Ti3Ta2Rh4Cu (P4mm)

This crystal was modelled from Ti3Ta2Ru4Cu (P4mm; itself made from TiRu by substitution) by replacing Ru by Rh.

Method
The geometry is from PBEsol (VASP, 500 eV cutoff) under symmetry constraints. Values from the machine-learned potential MACE-MPA-0 follow a separate relaxation.

Computing times, on virtual CPUs of a shared server
Method | k-points | One run
PBEsol (VASP) | 11×11×2 | 1.8 min on 8 CPUs
r2SCAN (VASP) | 11×11×2 | 10 min on 8 CPUs
MACE-MPA-0 | n/a | under 1 s on 1 CPU
One run is the wall time to compute the 10-atom cell from scratch, at fixed geometry with those k-points, plus any analysis of its bands, orbitals and charges, which differs between methods.

The density of states is a broadened average over interpolated bands, and can be 20% or more from the value at the Fermi level itself.

Properties
Method | Formation energy (eV/atom) | Volume per atom (Å³) | Bulk modulus (GPa) | Density of states at E_F (states/eV per atom)
PBEsol | −0.493 | 14.68 | n/a | 1.03
MACE-MPA-0 | −0.509 | 15.17 | 193 | n/a

It has no band gap in PBEsol, and the states at the Fermi level are mainly Ti d and Rh d.

Stability
At 0 K, MACE-MPA-0 finds no imaginary vibration in a supercell of 40 atoms.

Structure
The crystal is tetragonal (P4mm). Its primitive cell in POSCAR format:
Ti3Ta2Rh4Cu
1.0
-2.8832 0 0
0 -2.8832 0
0 0 17.6576
Ti Cu Rh Ta
3 1 4 2
Direct
0 0 0.406
0 0 0.5985
0 0 0.7926
0.5 0.5 0.3109
0.5 0.5 0.1026
0.5 0.5 0.5011
0.5 0.5 0.6977
0.5 0.5 0.8865
0 0 0.996
0 0 0.2081